Relaxed structures: WCo3

Films of WCo3 with (111) faces were cut to different thicknesses. Each has the bulk's composition, and bare surfaces. The in-plane lattice was held at the bulk's, and all atoms relaxed.

The (111) surface of WCo3 (Pm-3m), 4.1 Å film, spin-polarized, relaxed in PBE (Quantum ESPRESSO):
8
Lattice="5.0794 0 0 -2.5397 4.3989 0 0 0 15.075" pbc="T T F"
Co 1.269 0.733 6.514
Co 3.81 0.733 6.514
Co 2.54 2.933 6.514
W 0 2.933 6.663
W 0 0 8.412
Co -1.269 2.2 8.561
Co 1.269 2.2 8.561
Co 0 4.398 8.561

The (111) surface of WCo3 (Pm-3m), 6.2 Å film, spin-polarized, relaxed in PBE (Quantum ESPRESSO):
12
Lattice="5.0794 0 0 -2.5397 4.3989 0 0 0 17.1499" pbc="T T F"
Co 1.265 0.73 6.536
Co 3.814 0.73 6.536
Co 2.54 2.938 6.536
W 0 2.933 6.574
W 0 0 8.575
Co 2.54 0 8.575
Co -1.27 2.199 8.575
Co 1.27 2.199 8.575
Co 0 1.461 10.614
W 2.54 1.466 10.576
Co -1.275 3.668 10.614
Co 1.275 3.668 10.614

The (111) surface of WCo3 (Pm-3m), 8.3 Å film, spin-polarized, relaxed in PBE (Quantum ESPRESSO):
16
Lattice="5.0794 0 0 -2.5397 4.3989 0 0 0 19.2249" pbc="T T F"
Co 1.275 0.736 6.503
Co 3.804 0.736 6.503
Co 2.54 2.926 6.503
W 0 2.933 6.632
W 0 0 8.431
Co 2.54 0.001 8.589
Co 1.271 2.199 8.589
Co 3.808 2.199 8.589
Co 0 1.465 10.636
Co -1.271 3.667 10.636
Co 1.271 3.667 10.636
W 2.54 1.466 10.794
W 0 2.933 12.593
Co 1.264 0.73 12.722
Co 3.815 0.73 12.722
Co 2.54 2.939 12.722
